Relaxed structures: CoCl2

A uniaxial stress strained a sheet of CoCl2 along a shortest lattice vector. Positive strain is tensile. The atoms and the rest of the lattice relaxed, so that the only stress is the imposed one.

A sheet of CoCl2, spin-polarized, relaxed in PBEsol (VASP):
3
Lattice="3.4229 0 0 -1.7114 2.9643 0 0 0 15.6832" pbc="T T F"
Cl 0 1.976 6.508
Co 0 0 7.842
Cl 1.711 0.988 9.175

A sheet of CoCl2, spin-polarized, relaxed in PW91 (SIESTA):
3
Lattice="3.535 0 0 -1.7675 3.0614 0 0 0 15.6832" pbc="T T F"
Cl 0 2.041 6.492
Co 0 0 7.842
Cl 1.768 1.02 9.191

A sheet of CoCl2, -1.5% uniaxial strain along a shortest lattice vector, spin-polarized, relaxed in PBEsol (VASP):
3
Lattice="3.3714 0 0 -1.6857 2.9995 0 0 0 15.6832" pbc="T T F"
Cl 0 1.987 6.506
Co 0 0 7.842
Cl 1.686 1.012 9.177

A sheet of CoCl2, -1.5% uniaxial strain along a shortest lattice vector, spin-polarized, relaxed in r2SCAN (VASP):
3
Lattice="3.4835 0 0 -1.7418 3.0797 0 0 0 15.6832" pbc="T T F"
Cl 0 2.049 6.51
Co 0 0 7.842
Cl 1.742 1.03 9.173

A sheet of CoCl2, -1.5% uniaxial strain along a shortest lattice vector, spin-polarized, relaxed in PW91 (SIESTA):
3
Lattice="3.4823 0 0 -1.7412 3.0802 0 0 0 15.6832" pbc="T T F"
Cl 0 2.047 6.486
Co 0 0 7.842
Cl 1.741 1.034 9.198

A sheet of CoCl2, -0.75% uniaxial strain along a shortest lattice vector, spin-polarized, relaxed in PBEsol (VASP):
3
Lattice="3.3971 0 0 -1.6985 2.9814 0 0 0 15.6832" pbc="T T F"
Cl 0 1.981 6.507
Co 0 0 7.842
Cl 1.699 1 9.177

A sheet of CoCl2, -0.75% uniaxial strain along a shortest lattice vector, spin-polarized, relaxed in r2SCAN (VASP):
3
Lattice="3.5101 0 0 -1.755 3.0727 0 0 0 15.6832" pbc="T T F"
Cl 0 2.046 6.514
Co 0 0 7.842
Cl 1.755 1.026 9.169

A sheet of CoCl2, -0.75% uniaxial strain along a shortest lattice vector, spin-polarized, relaxed in PW91 (SIESTA):
3
Lattice="3.5088 0 0 -1.7544 3.071 0 0 0 15.6832" pbc="T T F"
Cl 0 2.044 6.489
Co 0 0 7.842
Cl 1.754 1.027 9.194

A sheet of CoCl2, +0.75% uniaxial strain along a shortest lattice vector, spin-polarized, relaxed in PBEsol (VASP):
3
Lattice="3.4484 0 0 -1.7242 2.9415 0 0 0 15.6832" pbc="T T F"
Cl 0 1.969 6.508
Co 0 0 7.842
Cl 1.724 0.973 9.175

A sheet of CoCl2, +0.75% uniaxial strain along a shortest lattice vector, spin-polarized, relaxed in r2SCAN (VASP):
3
Lattice="3.5631 0 0 -1.7816 3.0545 0 0 0 15.6832" pbc="T T F"
Cl 0 2.038 6.52
Co 0 0 7.842
Cl 1.782 1.016 9.163

A sheet of CoCl2, +0.75% uniaxial strain along a shortest lattice vector, spin-polarized, relaxed in PW91 (SIESTA):
3
Lattice="3.5619 0 0 -1.7809 3.0528 0 0 0 15.6832" pbc="T T F"
Cl 0 2.038 6.496
Co 0 0 7.842
Cl 1.781 1.015 9.187

A sheet of CoCl2, +1.5% uniaxial strain along a shortest lattice vector, spin-polarized, relaxed in PBEsol (VASP):
3
Lattice="3.4741 0 0 -1.737 2.922 0 0 0 15.6832" pbc="T T F"
Cl 0 1.964 6.509
Co 0 0 7.842
Cl 1.737 0.958 9.174

A sheet of CoCl2, +1.5% uniaxial strain along a shortest lattice vector, spin-polarized, relaxed in PBE (GPAW):
3
Lattice="3.603 0 0 -1.8015 3.0534 0 0 0 15.6832" pbc="T T F"
Cl 0 2.041 6.521
Co 0 0 7.842
Cl 1.801 1.013 9.162

A sheet of CoCl2, +1.5% uniaxial strain along a shortest lattice vector, spin-polarized, relaxed in r2SCAN (VASP):
3
Lattice="3.5896 0 0 -1.7948 3.0462 0 0 0 15.6832" pbc="T T F"
Cl 0 2.034 6.524
Co 0 0 7.842
Cl 1.795 1.012 9.159

A sheet of CoCl2, +1.5% uniaxial strain along a shortest lattice vector, spin-polarized, relaxed in PW91 (SIESTA):
3
Lattice="3.5884 0 0 -1.7942 3.0435 0 0 0 15.6832" pbc="T T F"
Cl 0 2.035 6.5
Co 0 0 7.842
Cl 1.794 1.009 9.184

A sheet of CoCl2, +1.5% uniaxial strain along a shortest lattice vector, other dimensions held, spin-polarized, relaxed in PBEsol (VASP):
3
Lattice="3.4741 0 0 -1.737 2.9642 0 0 0 15.6832" pbc="T T F"
Cl 0 1.983 6.52
Co 0 0 7.842
Cl 1.737 0.981 9.163

A sheet of CoCl2, +1.5% uniaxial strain along a shortest lattice vector, other dimensions held, spin-polarized, relaxed in r2SCAN (VASP):
3
Lattice="3.5896 0 0 -1.7948 3.0628 0 0 0 15.6832" pbc="T T F"
Cl 0 2.044 6.528
Co 0 0 7.842
Cl 1.795 1.019 9.155

A sheet of CoCl2, +1.5% uniaxial strain along a shortest lattice vector, other dimensions held, spin-polarized, relaxed in PW91 (SIESTA):
3
Lattice="3.5884 0 0 -1.7942 3.0617 0 0 0 15.6832" pbc="T T F"
Cl 0 2.045 6.504
Co 0 0 7.842
Cl 1.794 1.017 9.179
